Relaxed structures: MoO3

In a sheet of MoO3, every O atom was replaced by S or Se. Each began in the structure of MoO3, and the atoms and the in-plane lattice relaxed within its symmetry.

A sheet of MoO3, relaxed in PBEsol (GPAW):
8
Lattice="3.6643 0 0 0 3.8762 0 0 0 19.2678" pbc="T T F"
O 0.916 0.125 6.519
Mo 0.916 0.28 8.176
O 0.916 2.013 8.395
O 2.748 3.868 8.71
O 0.916 0.008 10.558
O 2.748 1.864 10.872
Mo 2.748 3.596 11.092
O 2.748 3.751 12.749

A sheet of MoO3, relaxed in LDA (VASP):
8
Lattice="3.6642 0 0 0 3.8053 0 0 0 19.2678" pbc="T T F"
O 0.916 0.113 6.538
Mo 0.916 0.234 8.193
O 0.916 1.98 8.436
O 2.748 3.794 8.715
O 0.916 0.011 10.553
O 2.748 1.825 10.832
Mo 2.748 3.571 11.075
O 2.748 3.692 12.729

A sheet of MoO3, relaxed in LAK (VASP):
8
Lattice="3.6624 0 0 0 3.9688 0 0 0 19.2678" pbc="T T F"
O 0.916 0.165 6.456
Mo 0.916 0.341 8.121
O 0.916 2.072 8.342
O 2.747 0.003 8.692
O 0.916 3.966 10.576
O 2.747 1.897 10.926
Mo 2.747 3.628 11.147
O 2.747 3.804 12.812

A sheet of MoO3, relaxed in vdW-DF (SIESTA):
8
Lattice="3.6873 0 0 0 3.9658 0 0 0 19.2678" pbc="T T F"
O 0.922 0.153 6.366
Mo 0.922 0.298 8.065
O 0.922 2.059 8.311
O 2.765 3.954 8.647
O 0.922 0.012 10.621
O 2.765 1.907 10.957
Mo 2.765 3.668 11.203
O 2.765 3.813 12.902

A sheet of MoS3, unstable to distortion according to a learned potential, relaxed in PBEsol (GPAW):
8
Lattice="4.4469 0 0 0 7.5519 0 0 0 20.7497" pbc="T T F"
S 1.112 0.994 7.307
Mo 1.112 1.278 9.385
S 1.112 3.402 9.813
S 3.335 0.891 10.196
S 1.112 6.661 10.554
S 3.335 4.15 10.937
Mo 3.335 6.273 11.365
S 3.335 6.558 13.443

A sheet of MoS3, unstable to distortion according to a learned potential, relaxed in LDA (VASP):
8
Lattice="4.4162 0 0 0 7.4589 0 0 0 20.7497" pbc="T T F"
S 1.104 0.978 7.321
Mo 1.104 1.264 9.39
S 1.104 3.383 9.822
S 3.312 0.897 10.204
S 1.104 6.562 10.545
S 3.312 4.076 10.928
Mo 3.312 6.195 11.36
S 3.312 6.48 13.429
